Relaxed structures: Pd2Ni2GeSi3

Biaxial strain was applied to Pd2Ni2GeSi3 in the (001) plane. Positive strain is tensile. Indices refer to the conventional cell of the ordered crystal (Pm). The atoms and the rest of the lattice relaxed, so that the only stress is the imposed one.

Pd2Ni2GeSi3 (Pm), -1% biaxial strain in the (001) plane, relaxed in PBEsol (VASP):
{"group": "Pm", "cell": {"a": 5.34, "b": 3.371, "c": 5.972, "beta": 90.42}, "sites": [["Ge", "1b", 0.2949, 0.5, 0.9242], ["Ni", "1a", 0.0007, 0, 0.8035], ["Ni", "1b", 0.9881, 0.5, 0.1983], ["Pd", "1a", 0.5109, 0, 0.6884], ["Pd", "1b", 0.4977, 0.5, 0.3082], ["Si", "1a", 0.1635, 0, 0.4232], ["Si", "1a", 0.7062, 0, 0.077], ["Si", "1b", 0.838, 0.5, 0.5771]]}

Pd2Ni2GeSi3 (Pm), -0.5% biaxial strain in the (001) plane, relaxed in PBEsol (VASP):
{"group": "Pm", "cell": {"a": 5.367, "b": 3.388, "c": 5.939, "beta": 90.42}, "sites": [["Ge", "1b", 0.2947, 0.5, 0.9228], ["Ni", "1a", 0.0006, 0, 0.8041], ["Ni", "1b", 0.9881, 0.5, 0.1978], ["Pd", "1a", 0.5111, 0, 0.6884], ["Pd", "1b", 0.4979, 0.5, 0.3082], ["Si", "1a", 0.1636, 0, 0.4224], ["Si", "1a", 0.7061, 0, 0.0782], ["Si", "1b", 0.8379, 0.5, 0.578]]}

Pd2Ni2GeSi3 (Pm), +0.5% biaxial strain in the (001) plane, relaxed in PBEsol (VASP):
{"group": "Pm", "cell": {"a": 5.421, "b": 3.422, "c": 5.875, "beta": 90.42}, "sites": [["Ge", "1b", 0.2941, 0.5, 0.9199], ["Ni", "1a", 0.0002, 0, 0.8053], ["Ni", "1b", 0.9881, 0.5, 0.1969], ["Pd", "1a", 0.5116, 0, 0.6884], ["Pd", "1b", 0.4985, 0.5, 0.3081], ["Si", "1a", 0.1639, 0, 0.4209], ["Si", "1a", 0.7059, 0, 0.0807], ["Si", "1b", 0.8377, 0.5, 0.5798]]}

Pd2Ni2GeSi3 (Pm), +1% biaxial strain in the (001) plane, relaxed in PBEsol (VASP):
{"group": "Pm", "cell": {"a": 5.448, "b": 3.439, "c": 5.843, "beta": 90.42}, "sites": [["Ge", "1b", 0.2937, 0.5, 0.9184], ["Ni", "1a", 0, 0, 0.8059], ["Ni", "1b", 0.9881, 0.5, 0.1965], ["Pd", "1a", 0.5117, 0, 0.6885], ["Pd", "1b", 0.4988, 0.5, 0.308], ["Si", "1a", 0.164, 0, 0.4201], ["Si", "1a", 0.706, 0, 0.0819], ["Si", "1b", 0.8377, 0.5, 0.5807]]}

Pd2Ni2GeSi3 (Pm), +1% biaxial strain in the (001) plane, other dimensions held, relaxed in PBEsol (VASP):
{"group": "Pm", "cell": {"a": 5.448, "b": 3.439, "c": 5.907, "beta": 90.43}, "sites": [["Ge", "1b", 0.2933, 0.5, 0.92], ["Ni", "1a", 0.9994, 0, 0.8043], ["Ni", "1b", 0.9887, 0.5, 0.198], ["Pd", "1a", 0.5109, 0, 0.6888], ["Pd", "1b", 0.4994, 0.5, 0.3076], ["Si", "1a", 0.1646, 0, 0.4212], ["Si", "1a", 0.7068, 0, 0.0806], ["Si", "1b", 0.8369, 0.5, 0.5796]]}
